Na2PbSn (P63/mmc)

This crystal was modelled from Na2CdSn (P63/mmc) by replacing Cd by Pb.

Method
PBEsol: plane-wave DFT (GPAW), gave the structure
PET-OMat-S: machine-learned potential, relaxed for itself
r2SCAN: meta-GGA DFT (VASP), relaxed for itself

Computing times, on virtual CPUs of a shared server
Method | k-points | One run
PBEsol (GPAW) | 8×8×4 | 3 min on 2 CPUs
r2SCAN (VASP) | 8×8×4 | not given
PET-OMat-S | n/a | under 1 s on 1 CPU
One run is the wall time to compute the 8-atom cell from scratch, at fixed geometry with those k-points, plus any analysis of its bands, orbitals and charges, which differs between methods.

A machine-learned potential finds that this structure, once disturbed, distorts and gains at least 33 meV per atom. The density of states is a broadened average over interpolated bands, and can be 20% or more from the value at the Fermi level itself.

Structure
The crystal is hexagonal (P63/mmc). Its primitive cell in JSON:
{"lattice_angstrom": [[5.3622, 0.0, 0.0], [-2.6811, 4.6438, 0.0], [0.0, 0.0, 9.6766]], "species": ["Na", "Na", "Na", "Na", "Pb", "Pb", "Sn", "Sn"], "fractional": [[0.6667, 0.3333, 0.5808], [0.3333, 0.6667, 0.0808], [0.6667, 0.3333, 0.9192], [0.3333, 0.6667, 0.4192], [0.0, 0.0, 0.75], [0.0, 0.0, 0.25], [0.3333, 0.6667, 0.75], [0.6667, 0.3333, 0.25]]}

Properties
Property | Method and value
Formation energy (eV/atom) | PBEsol gives −0.125, PET-OMat-S gives −0.132, r2SCAN gives −0.165
Volume per atom (Å³) | PBEsol gives 30.12, PET-OMat-S gives 31.07, r2SCAN gives 30.80
Bulk modulus (GPa) | PET-OMat-S gives 23
Density of states at E_F (states/eV per atom) | PBEsol gives 0.38, r2SCAN gives 0.36

It has no band gap in PBEsol, and the states at the Fermi level are mainly Sn p and Pb p. With 11×11×5 k-points in place of 8×8×4, PBEsol gives a density of states at E_F of 0.44 states/eV per atom. Local-orbital BLYP in the program SIESTA disagrees on the volume per atom, giving 33.48 Å³.

Stability
At 0 K, PBEsol finds a vibration that is very soft or unstable.